Crystal record: Ca2Hg2SiGe (P-6m2)

Ca2Hg2SiGe was derived from Ca2Zn2SiGe (P-6m2) by replacing Zn by Hg.

Method
The geometry is from PBEsol (our DFT code, 420 eV cutoff) under symmetry constraints. Values from the hybrid HSE06 (our DFT code), the hybrid HSE12+SOC (our DFT code) and the machine-learned potential PET-OMAD-S follow a separate relaxation.

Computing times, on virtual CPUs of a shared AMD EPYC server
Method | k-points | One run
PBEsol (our DFT code) | 9×9×4 | 28 s on 1 CPU
MS0 (VASP) | 9×9×4 | not given
r2SCAN (GPAW) | 9×9×4 | not given
HSE06 (our DFT code) | 7×7×3 | 57 s on 2 CPUs
HSE12+SOC (our DFT code) | 7×7×3 | 2.7 min on 8 CPUs
PET-OMAD-S | n/a | 1 s on 1 CPU
One run is the wall time to compute the 6-atom cell from scratch, at fixed geometry with those k-points, plus any analysis of its bands, orbitals and charges, which differs between methods.

A machine-learned potential finds that this structure, once disturbed, distorts and gains at least 32 meV per atom. HSE06 tends to make a metal's bands too wide and its moments too large, so a GGA is often nearer to measurement. HSE12+SOC tends to make a metal's bands too wide and its moments too large, so a GGA is often nearer to measurement. HSE12 is a refit of the screened hybrid HSE06, with more exact exchange. The density of states is a broadened average over interpolated bands, and can be 20% or more from the value at the Fermi level itself.

Properties
Property | Method and value
Formation energy (eV/atom) | PBEsol gives −0.479, HSE06 gives −0.429, PET-OMAD-S gives −0.483
Volume per atom (Å³) | PBEsol gives 23.06, HSE06 gives 24.11, HSE12+SOC gives 23.88, PET-OMAD-S gives 22.90
Bulk modulus (GPa) | PBEsol gives 53, HSE06 gives 51, PET-OMAD-S gives 51
Density of states at E_F (states/eV per atom) | PBEsol gives 0.20, HSE06 gives 0.17, HSE12+SOC gives 0.14
Shear modulus (GPa) | PBEsol gives 32, HSE06 gives 34, PET-OMAD-S gives 32
Debye temperature from elasticity (K) | PBEsol gives 249, HSE06 gives 257, PET-OMAD-S gives 247

It has no band gap in PBEsol. It has none in HSE06 or HSE12+SOC either.

Stability
At 0 K, PBEsol finds it unstable, with imaginary vibration at the zone centre (down to 83i cm⁻¹).

Structure
The crystal is hexagonal (P-6m2). Its primitive cell in extended XYZ format, in Å:
6
Lattice="4.4609 0 0 -2.2305 3.8633 0 0 0 8.0294" pbc="T T T"
Si 2.23 1.288 0
Ca 0 0 1.994
Ca 0 0 6.035
Hg 0 2.576 0
Hg 2.23 1.288 4.015
Ge 0 2.576 4.015